Relaxed structures: GaAlPAs

One point defect at a time was put into GaAlPAs: As-on-Al antisite (site 3 of 3); P vacancy (site 2 of 3); P vacancy (site 3 of 3). The perfect cell has 24 atoms. Its lattice was held, and the atoms relaxed.

GaAlPAs (Pmm2), relaxed in r2SCAN (VASP):
{"group": "Pmm2", "cell": {"a": 3.939, "b": 3.939, "c": 16.672}, "sites": [["Al", "1b", 0, 0.5, 0.1714], ["Al", "1b", 0, 0.5, 0.4933], ["Al", "1b", 0, 0.5, 0.8381], ["As", "1a", 0, 0, 0.5794], ["As", "1d", 0.5, 0.5, 0.0854], ["As", "1d", 0.5, 0.5, 0.752], ["Ga", "1c", 0.5, 0, 0.3324], ["Ga", "1c", 0.5, 0, 0.6657], ["Ga", "1c", 0.5, 0, 0.9991], ["P", "1a", 0, 0, 0.2516], ["P", "1a", 0, 0, 0.9183], ["P", "1d", 0.5, 0.5, 0.4131]]}

A neutral As-on-Al antisite (site 3 of 3) in GaAlPAs (Pmm2), 24-atom cell, relaxed in r2SCAN (VASP):
24
Lattice="3.9386 -3.9386 0 3.9386 3.9386 0 -3.9386 0 16.6722" pbc="T T T"
As 4.042 -1.969 1.351
As 3.836 1.969 1.351
As 1.969 -1.969 2.875
Al 1.969 1.969 2.886
P 5.908 -0.111 4.279
P 1.969 0.111 4.279
Ga 0 0 5.59
Ga 3.939 0 5.59
P 3.921 -1.969 6.923
P 3.956 1.969 6.923
Al 1.969 1.969 8.227
Al 1.969 -1.969 8.265
As -1.969 -0.01 9.668
As 1.969 0.01 9.668
Ga 0 0 11.094
Ga 3.939 0 11.094
As 0.01 -1.969 12.523
As -0.01 1.969 12.523
Al 1.969 1.969 13.925
Al 1.969 -1.969 13.958
P -1.969 -0.015 15.269
P 1.969 0.015 15.269
Ga 0 0 16.603
Ga 3.939 0 16.603

A neutral As-on-Al antisite (site 3 of 3) in GaAlPAs (Pmm2), 24-atom cell, relaxed in PBEsol (VASP):
24
Lattice="3.9366 -3.9375 0 3.9366 3.9375 0 -3.9366 0 16.654" pbc="T T T"
As 4.028 -1.969 1.358
As 3.846 1.969 1.358
As 1.968 -1.969 2.888
Al 1.968 1.969 2.886
P 5.905 -0.101 4.269
P 1.968 0.101 4.269
Ga 0 0 5.578
Ga 3.937 0 5.578
P 3.92 -1.969 6.902
P 3.953 1.969 6.902
Al 1.968 1.969 8.209
Al 1.968 -1.969 8.251
As -1.968 -0.012 9.656
As 1.968 0.012 9.656
Ga 0 0 11.08
Ga 3.937 0 11.08
As 0.011 -1.969 12.507
As -0.011 1.969 12.507
Al 1.968 1.969 13.916
Al 1.968 -1.969 13.954
P -1.968 -0.016 15.264
P 1.968 0.016 15.264
Ga 0 0 16.584
Ga 3.937 0 16.584

A neutral P vacancy (site 2 of 3) in GaAlPAs (Pmm2), 24-atom cell, relaxed in r2SCAN (VASP) (doubtful: the cells may differ in a second way, such as a distortion that only some of them made, so their differences needn't come from the stated change):
23
Lattice="3.9386 -3.9386 0 3.9386 3.9386 0 -3.9386 0 16.6722" pbc="T T T"
Ga 3.854 0.011 0.036
Ga 7.792 -0.006 0.036
As 3.804 -1.967 1.482
As 3.771 1.972 1.513
Al 1.821 -1.967 2.937
Al 1.77 1.972 3.008
P 1.713 -0.043 4.332
P 5.652 0.048 4.332
Ga -0.283 -0.11 5.751
Ga 3.656 0.115 5.751
P 4.067 -1.967 6.872
Al 2.429 1.972 7.615
Al 2.564 -1.967 8.596
As -1.851 -0.17 9.512
As 2.087 0.175 9.512
Ga 0.1 0.004 11.021
Ga 4.038 0.001 11.021
As 0.045 -1.967 12.486
As 0.007 1.972 12.488
Al 1.971 1.972 13.948
Al 1.973 -1.967 13.98
P -2.031 -0.006 15.322
P 1.907 0.011 15.322

A neutral P vacancy (site 2 of 3) in GaAlPAs (Pmm2), 24-atom cell, relaxed in PBEsol (VASP) (doubtful: the cells may differ in a second way, such as a distortion that only some of them made, so their differences needn't come from the stated change):
23
Lattice="3.9366 -3.9375 0 3.9366 3.9375 0 -3.9366 0 16.654" pbc="T T T"
Ga 3.855 0.016 0.036
Ga 7.792 -0.011 0.036
As 3.81 -1.966 1.48
As 3.772 1.971 1.519
Al 1.83 -1.966 2.943
Al 1.773 1.971 3.024
P 1.713 -0.044 4.349
P 5.65 0.049 4.349
Ga -0.278 -0.108 5.761
Ga 3.659 0.113 5.761
P 4.088 -1.966 6.872
Al 2.467 1.971 7.576
Al 2.566 -1.966 8.598
As -1.872 -0.195 9.482
As 2.065 0.2 9.482
Ga 0.076 0.008 10.991
Ga 4.013 -0.003 10.991
As 0.043 -1.966 12.456
As -0.003 1.971 12.464
Al 1.969 1.971 13.924
Al 1.966 -1.966 13.966
P -2.031 -0.009 15.31
P 1.906 0.014 15.31

A neutral P vacancy (site 3 of 3) in GaAlPAs (Pmm2), 24-atom cell, relaxed in r2SCAN (VASP) (doubtful: the cells may differ in a second way, such as a distortion that only some of them made, so their differences needn't come from the stated change):
23
Lattice="3.9386 -3.9386 0 3.9386 3.9386 0 -3.9386 0 16.6722" pbc="T T T"
Ga 7.723 -0.001 0.027
Ga 3.745 -0.001 0.118
As 3.668 -2.025 1.553
As 3.668 2.024 1.553
Al 1.672 -2.019 3.035
Al 1.672 2.018 3.035
P 2.089 -0.001 4.191
Ga 4.464 -0.001 4.844
Ga 0.564 -0.001 5.912
P 4.083 -1.835 6.741
P 4.083 1.833 6.741
Al 2.099 -1.976 8.134
Al 2.099 1.975 8.134
As -1.914 -0.001 9.602
As 1.999 -0.001 9.595
Ga 0.022 -0.001 11.083
Ga 3.953 -0.001 11.057
As -0.059 -1.979 12.535
As -0.059 1.977 12.535
Al 1.886 -1.964 14.002
Al 1.886 1.963 14.002
P -2.101 -0.001 15.36
P 1.802 -0.001 15.372

A neutral P vacancy (site 3 of 3) in GaAlPAs (Pmm2), 24-atom cell, relaxed in PBEsol (VASP) (doubtful: the cells may differ in a second way, such as a distortion that only some of them made, so their differences needn't come from the stated change):
23
Lattice="3.9366 -3.9375 0 3.9366 3.9375 0 -3.9366 0 16.654" pbc="T T T"
Ga 7.731 -0.001 0.033
Ga 3.744 -0.001 0.137
As 3.67 -2.028 1.565
As 3.67 2.027 1.565
Al 1.676 -2.044 3.059
Al 1.676 2.042 3.059
P 2.109 -0.001 4.187
Ga 4.47 -0.001 4.847
Ga 0.568 -0.001 5.897
P 4.073 -1.819 6.703
P 4.073 1.818 6.703
Al 2.091 -1.973 8.103
Al 2.091 1.972 8.103
As -1.918 -0.001 9.58
As 1.985 -0.001 9.575
Ga 3.945 -0.001 11.033
Ga 0.015 -0.001 11.069
As -0.063 -1.981 12.516
As -0.063 1.98 12.516
Al 1.884 -1.96 13.995
Al 1.884 1.959 13.995
P -2.094 -0.001 15.353
P 1.8 -0.001 15.375
